Relaxed structures: TiWO5

The amount of Nb in TiWO5 was varied, by putting it in place of one W atom in cells of 56 and 28 atoms. In each cell the atoms and the lattice relaxed.

TiWO5 (Pmm2), relaxed in r2SCAN:
{"group": "Pmm2", "cell": {"a": 3.8, "b": 12.619, "c": 3.827}, "sites": [["O", "1a", 0, 0, 0.0245], ["O", "1d", 0.5, 0.5, 0.9952], ["O", "2g", 0, 0.1622, 0.5074], ["O", "2g", 0, 0.3423, 0.9917], ["O", "2h", 0.5, 0.201, 0.0032], ["O", "2h", 0.5, 0.3557, 0.4835], ["Ti", "2g", 0, 0.1421, 0.0628], ["W", "2h", 0.5, 0.3499, 0.9416]]}

Nb substituting for W in TiWO5 (Pmm2), 12.5% Nb, relaxed in r2SCAN:
56
Lattice="-7.6109 0 0 3.8054 -0.0032 7.6841 0 12.5854 -0.0055" pbc="T T T"
O -5.708 2.503 0.01
O -1.903 2.517 0.018
O -5.708 10.082 0.009
O -1.903 10.083 0.015
O -3.8 12.583 0.088
O -0.006 12.583 0.088
Ti -3.795 1.795 0.225
Ti -0.01 1.795 0.225
Ti -3.815 10.784 0.222
Ti 0.009 10.784 0.222
O -5.708 4.522 1.799
O -5.708 8.13 1.84
O -3.801 1.991 1.943
O -0.005 1.991 1.943
O -1.903 4.482 1.872
O -1.903 8.121 1.852
O -3.807 10.591 1.941
O 0.002 10.591 1.941
Nb -5.708 4.349 3.593
W -1.903 4.382 3.63
W -5.708 8.159 3.593
W -1.903 8.182 3.605
O -1.903 6.307 3.827
O 1.903 6.356 3.841
O -3.802 8.347 3.799
O -0.003 8.347 3.799
O -1.903 10.079 3.847
O 1.903 2.421 3.852
O -1.903 2.482 3.854
O -3.765 4.213 3.851
O -0.041 4.213 3.851
O 1.903 10.092 3.862
O -3.799 12.575 3.929
O -0.006 12.575 3.929
Ti -3.812 1.793 4.079
Ti 0.006 1.793 4.079
Ti -3.817 10.774 4.069
Ti 0.012 10.774 4.069
O -1.903 4.473 5.723
O 1.903 4.483 5.732
O -1.903 8.144 5.689
O 1.903 8.146 5.704
O -3.801 1.974 5.806
O -0.004 1.974 5.806
O -3.803 10.589 5.795
O -0.003 10.589 5.795
W -1.903 8.172 7.441
W 1.903 8.195 7.45
W -1.903 4.377 7.487
W 1.903 4.41 7.469
O -3.808 4.27 7.65
O 0.003 4.27 7.65
O -1.903 6.317 7.623
O -3.806 8.321 7.644
O 0.001 8.321 7.644
O 1.903 6.305 7.671

Nb substituting for W in TiWO5 (Pmm2), 12.5% Nb, relaxed in PBEsol:
56
Lattice="-7.6174 0 0 3.8087 -0.0037 7.6346 0 12.5779 -0.0062" pbc="T T T"
O -5.713 2.489 0.008
O -1.904 2.502 0.014
O -5.713 10.092 0.003
O -1.904 10.092 0.011
O -3.804 12.576 0.082
O -0.004 12.576 0.082
Ti -3.801 1.794 0.204
Ti -0.008 1.794 0.204
Ti -3.817 10.78 0.197
Ti 0.008 10.78 0.197
O -5.713 4.516 1.794
O -5.713 8.136 1.828
O -1.904 8.126 1.84
O -3.805 1.995 1.929
O -0.004 1.995 1.929
O -1.904 4.475 1.859
O -3.81 10.577 1.926
O 0.002 10.577 1.926
Nb -5.713 4.333 3.605
W -1.904 4.378 3.637
W -5.713 8.155 3.601
W -1.904 8.186 3.613
O 1.904 2.405 3.825
O -1.904 2.469 3.826
O -3.771 4.201 3.826
O -0.037 4.201 3.826
O -5.713 6.345 3.808
O -1.904 6.301 3.796
O -3.805 8.34 3.778
O -0.003 8.34 3.778
O -1.904 10.088 3.818
O 1.904 10.098 3.832
O -3.803 12.567 3.895
O -0.005 12.567 3.895
Ti -3.812 1.792 4.032
Ti 0.004 1.792 4.032
Ti -3.822 10.77 4.018
Ti 0.014 10.77 4.018
O -1.904 4.468 5.682
O 1.904 4.479 5.694
O -1.904 8.146 5.652
O 1.904 8.147 5.666
O -3.803 1.978 5.766
O -0.006 1.978 5.766
O -3.807 10.576 5.753
O -0.002 10.576 5.753
W -1.904 8.174 7.425
W 1.904 8.193 7.431
W -1.904 4.372 7.466
W 1.904 4.4 7.451
O -3.811 4.265 7.602
O 0.002 4.265 7.602
O -1.904 6.312 7.571
O 1.904 6.302 7.619
O -3.809 8.318 7.597
O 0 8.318 7.597

Nb substituting for W in TiWO5 (Pmm2), 25% Nb, relaxed in r2SCAN:
28
Lattice="-3.8083 0.0009 -3.846 3.8083 0.0009 -3.846 0 -12.5882 0.0029" pbc="T T T"
O 0.002 -0.009 -7.605
Ti -0.018 -10.787 -7.47
Ti 0 -1.81 -7.483
O 0 -10.647 -5.73
O -0.003 -1.965 -5.737
Nb 1.904 -8.211 -4.063
W -1.904 -4.413 -4.086
W 1.904 -4.407 -4.088
W -1.904 -8.232 -4.027
O -1.904 -6.251 -3.904
O -0.002 -4.204 -3.886
O 1.904 -10.171 -3.826
O -1.904 -10.131 -3.829
O -3.772 -8.419 -3.839
O -0.036 -8.419 -3.839
O 1.904 -6.209 -3.829
O -1.904 -2.477 -3.819
O 1.904 -2.464 -3.831
O -0.002 -0.009 -3.759
Ti 0.018 -10.788 -3.624
Ti 0 -1.811 -3.637
O -1.904 -8.04 -2.009
O -1.904 -4.44 -1.995
O 1.904 -4.393 -1.989
O 0 -10.647 -1.884
O 1.904 -8.097 -1.934
O 0.003 -1.966 -1.891
O 0.002 -4.205 -0.04

Nb substituting for W in TiWO5 (Pmm2), 25% Nb, relaxed in PBEsol:
28
Lattice="-3.8104 0.0014 -3.8212 3.8104 0.0014 -3.8212 0 -12.5803 0.0046" pbc="T T T"
O 0.003 -0.007 -7.562
Ti -0.001 -1.804 -7.459
Ti -0.015 -10.779 -7.438
O 0.002 -10.629 -5.692
O -0.002 -1.975 -5.703
W -1.905 -8.227 -3.974
Nb 1.905 -8.218 -4.005
W -1.905 -4.404 -4.029
W 1.905 -4.402 -4.03
O -1.905 -6.249 -3.874
O -0.002 -4.205 -3.857
O 1.905 -10.176 -3.799
O -1.905 -10.133 -3.806
O -3.777 -8.42 -3.813
O -0.033 -8.42 -3.813
O 1.905 -6.212 -3.815
O -1.905 -2.461 -3.801
O 1.905 -2.448 -3.808
O -0.003 -0.008 -3.741
Ti 0.015 -10.781 -3.617
Ti 0.001 -1.805 -3.638
O -1.905 -8.037 -1.991
O -1.905 -4.422 -1.981
O 1.905 -4.386 -1.976
O -0.002 -10.631 -1.871
O 1.905 -8.082 -1.923
O 0.002 -1.977 -1.882
O 0.002 -4.207 -0.036
